Crystal record: HfZr2Mn3 (P4/mmm)

This crystal was modelled from HfTi2Mn3 (P4/mmm) by replacing Ti by Zr.

Our DFT code relaxed the cell in r2SCAN, with our DFT code's soft PAW datasets, plane waves to 500 eV, Gaussian smearing of 0.1 eV. That geometry also served for LDA+SOC (VASP). A copy was also relaxed with PBEsol (our DFT code).

Computing times, on virtual CPUs of a shared AMD EPYC server
Method | k-points | One run
r2SCAN (our DFT code) | 13×13×5 | 2.1 min on 1 CPU
PBEsol (our DFT code) | 13×13×5 | 75 s on 1 CPU
LDA+SOC (VASP) | 13×13×5 | not given
r2SCAN (our DFT code, second run) | 13×13×5 | 96 s on 1 CPU
PBEsol+DMFT (w2dynamics) | 12×12×4 | not given
One run is the wall time to compute the 6-atom cell from scratch, at fixed geometry with those k-points, plus any analysis of its bands, orbitals and charges, which differs between methods. DMFT's k-points and times are for primitive cells, which can have fewer atoms, and one run covers its bands and all the iterations of its loop.

r2SCAN tends to overstate a metal's moments. The formation energy's elemental references include antiferromagnetic fcc Mn. Bulk HfZr2Mn3 was computed with parallel spins. At its relaxed geometry under PBEsol, the lower of two antiparallel starts ends within 15 meV per magnetic atom, so the true order is left open. That test may not hold for r2SCAN, which finds much larger moments.

The crystal is tetragonal (P4/mmm). Its primitive cell in JSON:
{"lattice_angstrom": [[3.3361, 0.0, 0.0], [0.0, 3.3361, 0.0], [0.0, 0.0, 10.0125]], "species": ["Zr", "Zr", "Mn", "Mn", "Mn", "Hf"], "fractional": [[0.0, 0.0, 0.3273], [0.0, 0.0, 0.6727], [0.5, 0.5, 0.5], [0.5, 0.5, 0.1527], [0.5, 0.5, 0.8473], [0.0, 0.0, 0.0]]}

At 0 K, r2SCAN finds no imaginary vibration at the zone centre.

Method | Formation energy (eV/atom) | Spin moment per atom (μB) | Volume per atom (Å³) | Bulk modulus (GPa)
r2SCAN | −0.020 | 1.28 | 18.57 | n/a
PBEsol | −0.078 | 0.34 | 15.53 | 157
LDA+SOC | n/a | 0.42 | n/a | n/a

It has no band gap in r2SCAN, and the states at the Fermi level are mainly Mn d and Zr d. The machine-learned potential MACE-MPA-0 disagrees on the bulk modulus, giving 111 GPa. The hybrid HSE06 in our DFT code has no result, as its electronic state failed the program's own checks. Dynamical mean-field theory (PBEsol+DMFT in w2dynamics; U = 6 eV and J = 0.76 eV on Mn d) describes the paramagnet at 600 K. Such results depend on U and J. The paramagnet is a metal whose quasiparticles are damped, so its mass enhancement is rough. It has a mass enhancement of 2.8 and unscreened d moments of up to 2.2 μB.